Relaxed structures: CoPt2

In CoPt2, one Pt atom in 18 (12-fold site) was replaced by Ni, Cu or Au. All runs used one cell of 27 atoms, in which the atoms and the lattice relaxed.

CoPt2 (P-62m), spin-polarized, relaxed in PBEsol:
{"group": "P-62m", "cell": {"a": 7.286, "c": 2.692}, "sites": [["Co", "1a", 0, 0, 0], ["Co", "2d", "1/3", "2/3", 0.5], ["Pt", "3f", 0, 0.6319, 0], ["Pt", "3g", 0, 0.2967, 0.5]]}

CoPt2 (P-62m), spin-polarized, relaxed in r2SCAN:
{"group": "P-62m", "cell": {"a": 7.344, "c": 2.723}, "sites": [["Co", "1a", 0, 0, 0], ["Co", "2d", "1/3", "2/3", 0.5], ["Pt", "3f", 0, 0.635, 0], ["Pt", "3g", 0, 0.2995, 0.5]]}

CoPt2 (P-62m), spin-polarized, relaxed in HSE06 (doubtful: the run may have ended in a false, metastable or unconverged electronic or spin state):
{"group": "P-62m", "cell": {"a": 7.361, "c": 2.739}, "sites": [["Co", "1a", 0, 0, 0], ["Co", "2d", "1/3", "2/3", 0.5], ["Pt", "3f", 0, 0.3596, 0], ["Pt", "3g", 0, 0.6946, 0.5]]}

Ni substituting for Pt (12-fold site) in CoPt2 (P-62m), 1 in 18, spin-polarized, relaxed in PBEsol:
{"group": "Amm2", "cell": {"a": 8.046, "b": 12.565, "c": 7.257}, "sites": [["Co", "2b", 0.5, 0, 0.9987], ["Co", "4c", 0.16, 0, 0.9962], ["Co", "4d", 0, 0.1649, 0.503], ["Co", "8f", 0.3315, 0.1672, 0.4996], ["Ni", "2a", 0, 0, 0.7015], ["Pt", "2b", 0.5, 0, 0.3698], ["Pt", "4c", 0.1649, 0, 0.373], ["Pt", "4c", 0.3288, 0, 0.7036], ["Pt", "4d", 0, 0.149, 0.1504], ["Pt", "4e", 0.5, 0.1836, 0.8147], ["Pt", "8f", 0.1649, 0.1811, 0.8143], ["Pt", "8f", 0.3326, 0.1476, 0.1481]]}

Ni substituting for Pt (12-fold site) in CoPt2 (P-62m), 1 in 18, spin-polarized, relaxed in r2SCAN:
{"group": "Amm2", "cell": {"a": 8.123, "b": 12.692, "c": 7.304}, "sites": [["Co", "2a", 0, 0, 0.9995], ["Co", "4c", 0.3439, 0, 0.9963], ["Co", "4e", 0.5, 0.1661, 0.5024], ["Co", "8f", 0.1683, 0.1672, 0.4998], ["Ni", "2b", 0.5, 0, 0.7], ["Pt", "2a", 0, 0, 0.3688], ["Pt", "4c", 0.1724, 0, 0.7032], ["Pt", "4c", 0.3352, 0, 0.3716], ["Pt", "4d", 0, 0.1819, 0.8142], ["Pt", "4e", 0.5, 0.1504, 0.1517], ["Pt", "8f", 0.1671, 0.1485, 0.149], ["Pt", "8f", 0.335, 0.1796, 0.8144]]}

Ni substituting for Pt (12-fold site) in CoPt2 (P-62m), 1 in 18, spin-polarized, relaxed in HSE06 (doubtful: the reference from which the result counts may be unsound):
{"group": "Amm2", "cell": {"a": 8.154, "b": 12.898, "c": 7.402}, "sites": [["Co", "2a", 0, 0, 0.0017], ["Co", "4c", 0.336, 0, 0.0013], ["Co", "4e", 0.5, 0.1667, 0.4987], ["Co", "8f", 0.1668, 0.1673, 0.499], ["Ni", "2b", 0.5, 0, 0.702], ["Pt", "2a", 0, 0, 0.3679], ["Pt", "4c", 0.1721, 0, 0.7003], ["Pt", "4c", 0.3346, 0, 0.37], ["Pt", "4d", 0, 0.1799, 0.8151], ["Pt", "4e", 0.5, 0.1515, 0.1507], ["Pt", "8f", 0.1672, 0.151, 0.1506], ["Pt", "8f", 0.334, 0.1783, 0.8145]]}

Cu substituting for Pt (12-fold site) in CoPt2 (P-62m), 1 in 18, spin-polarized, relaxed in PBEsol:
{"group": "Amm2", "cell": {"a": 8.051, "b": 12.582, "c": 7.261}, "sites": [["Co", "2a", 0, 0, 0.0001], ["Co", "4c", 0.3375, 0, 0.9988], ["Co", "4e", 0.5, 0.1672, 0.4999], ["Co", "8f", 0.1691, 0.1671, 0.5], ["Cu", "2b", 0.5, 0, 0.6994], ["Pt", "2a", 0, 0, 0.3703], ["Pt", "4c", 0.17, 0, 0.704], ["Pt", "4c", 0.3348, 0, 0.3728], ["Pt", "4d", 0, 0.1837, 0.8153], ["Pt", "4e", 0.5, 0.1485, 0.1494], ["Pt", "8f", 0.1672, 0.1479, 0.1484], ["Pt", "8f", 0.3349, 0.1812, 0.814]]}

Cu substituting for Pt (12-fold site) in CoPt2 (P-62m), 1 in 18, spin-polarized, relaxed in r2SCAN:
{"group": "Amm2", "cell": {"a": 8.142, "b": 12.7, "c": 7.313}, "sites": [["Co", "2a", 0, 0, 0.0015], ["Co", "4c", 0.3341, 0, 0.0001], ["Co", "4e", 0.5, 0.1677, 0.4995], ["Co", "8f", 0.1692, 0.1673, 0.5004], ["Cu", "2b", 0.5, 0, 0.6973], ["Pt", "2a", 0, 0, 0.37], ["Pt", "4c", 0.1707, 0, 0.7027], ["Pt", "4c", 0.3346, 0, 0.3703], ["Pt", "4d", 0, 0.1814, 0.8152], ["Pt", "4e", 0.5, 0.1487, 0.1486], ["Pt", "8f", 0.1666, 0.1497, 0.1504], ["Pt", "8f", 0.3352, 0.1796, 0.8137]]}

Cu substituting for Pt (12-fold site) in CoPt2 (P-62m), 1 in 18, spin-polarized, relaxed in HSE06 (doubtful: the reference from which the result counts may be unsound):
{"group": "Amm2", "cell": {"a": 8.161, "b": 12.898, "c": 7.398}, "sites": [["Co", "2a", 0, 0, 0.0049], ["Co", "4c", 0.3313, 0, 0.0021], ["Co", "4e", 0.5, 0.1667, 0.499], ["Co", "8f", 0.1673, 0.1673, 0.4993], ["Cu", "2b", 0.5, 0, 0.6945], ["Pt", "2a", 0, 0, 0.3702], ["Pt", "4c", 0.1704, 0, 0.7017], ["Pt", "4c", 0.3338, 0, 0.3689], ["Pt", "4d", 0, 0.1801, 0.8154], ["Pt", "4e", 0.5, 0.1499, 0.1487], ["Pt", "8f", 0.1674, 0.1517, 0.1509], ["Pt", "8f", 0.3346, 0.1787, 0.8146]]}

Au substituting for Pt (12-fold site) in CoPt2 (P-62m), 1 in 18, spin-polarized, relaxed in PBEsol:
{"group": "Amm2", "cell": {"a": 8.087, "b": 12.648, "c": 7.294}, "sites": [["Au", "2b", 0.5, 0, 0.7022], ["Co", "2a", 0, 0, 0.0013], ["Co", "4c", 0.3296, 0, 0.0024], ["Co", "4e", 0.5, 0.1688, 0.4971], ["Co", "8f", 0.1674, 0.1663, 0.5006], ["Pt", "2a", 0, 0, 0.3683], ["Pt", "4c", 0.1649, 0, 0.7036], ["Pt", "4c", 0.3328, 0, 0.3664], ["Pt", "4d", 0, 0.1842, 0.8165], ["Pt", "4e", 0.5, 0.1475, 0.1467], ["Pt", "8f", 0.1663, 0.1489, 0.1484], ["Pt", "8f", 0.3328, 0.1852, 0.8167]]}

Au substituting for Pt (12-fold site) in CoPt2 (P-62m), 1 in 18, spin-polarized, relaxed in r2SCAN:
{"group": "Amm2", "cell": {"a": 8.193, "b": 12.767, "c": 7.342}, "sites": [["Au", "2b", 0.5, 0, 0.7003], ["Co", "2a", 0, 0, 0.0026], ["Co", "4c", 0.3271, 0, 0.0034], ["Co", "4e", 0.5, 0.1699, 0.4956], ["Co", "8f", 0.168, 0.1661, 0.5006], ["Pt", "2a", 0, 0, 0.3668], ["Pt", "4c", 0.1647, 0, 0.702], ["Pt", "4c", 0.3325, 0, 0.364], ["Pt", "4d", 0, 0.1821, 0.8164], ["Pt", "4e", 0.5, 0.1486, 0.1466], ["Pt", "8f", 0.166, 0.1508, 0.1502], ["Pt", "8f", 0.3329, 0.1832, 0.8177]]}

Au substituting for Pt (12-fold site) in CoPt2 (P-62m), 1 in 18, spin-polarized, relaxed in HSE06 (doubtful: the reference from which the result counts may be unsound):
{"group": "Amm2", "cell": {"a": 8.188, "b": 12.977, "c": 7.429}, "sites": [["Au", "2b", 0.5, 0, 0.699], ["Co", "2a", 0, 0, 0.0051], ["Co", "4c", 0.3276, 0, 0.0049], ["Co", "4e", 0.5, 0.1692, 0.4958], ["Co", "8f", 0.167, 0.1668, 0.4995], ["Pt", "2a", 0, 0, 0.3675], ["Pt", "4c", 0.1647, 0, 0.7014], ["Pt", "4c", 0.3322, 0, 0.3646], ["Pt", "4d", 0, 0.181, 0.8163], ["Pt", "4e", 0.5, 0.1496, 0.1477], ["Pt", "8f", 0.1666, 0.152, 0.1509], ["Pt", "8f", 0.3326, 0.1819, 0.8164]]}
